Li3TaNb2O9 (Cm)

Li3TaNb2O9 was built from K3TaNb2O9 (Cm; itself made from KNbO3 by substitution) by replacing K by Li.

We optimised the atoms and lattice with plane-wave PBEsol in VASP, keeping the symmetry. We then ran the hybrid HSE06@PBE (GPAW) and r2SCAN (Quantum ESPRESSO) on the result.

Computing times, on virtual CPUs of a shared server
Method | k-points | One run
PBEsol (VASP) | 6×6×8 | not given
r2SCAN (Quantum ESPRESSO) | 6×6×8 | 19 min on 16 CPUs
HSE06@PBE (GPAW) | 3×3×4 | not given
One run is the wall time to compute the 15-atom cell from scratch, at fixed geometry with those k-points, plus any analysis of its bands, orbitals and charges, which differs between methods.

A machine-learned potential finds that this structure, once disturbed, distorts and gains at least 8 meV per atom. The HSE06@PBE k-mesh misses a band edge, which was reached by a step of 0.08 eV along the PBEsol bands.

Monoclinic, Cm (No. 8), with a = 5.645 Å, b = 16.523 Å, c = 3.950 Å, β = 92.1°
O 4b (0.305, 0.0872, 0.434), 2a (0.565, 0, 0.955), 4b (0.302, 0.2477, 0.434), 4b (0.064, 0.1671, 0.955), 4b (0.306, 0.4203, 0.436)
Li 2a (0.918, 0, 0.084), 4b (0.414, 0.1678, 0.089)
Nb 4b (0.018, 0.1666, 0.486)
Ta 2a (0.520, 0, 0.475)

Property | Method and value
Band gap (eV) | PBEsol gives 2.71, HSE06@PBE gives 4.59, r2SCAN gives 3.13
Formation energy (eV/atom) | PBEsol gives −2.624
Volume per atom (Å³) | PBEsol gives 12.27
Harmonic-mean electron mass (m_e) | PBEsol gives 0.784
Harmonic-mean hole mass (m_e) | PBEsol gives 1.63

In PBEsol the gap is indirect; the valence edge is mainly O p; the conduction edge is mainly Nb d and Ta d. The machine-learned potential SevenNet-0 has no result, as it relaxes the crystal to another structure.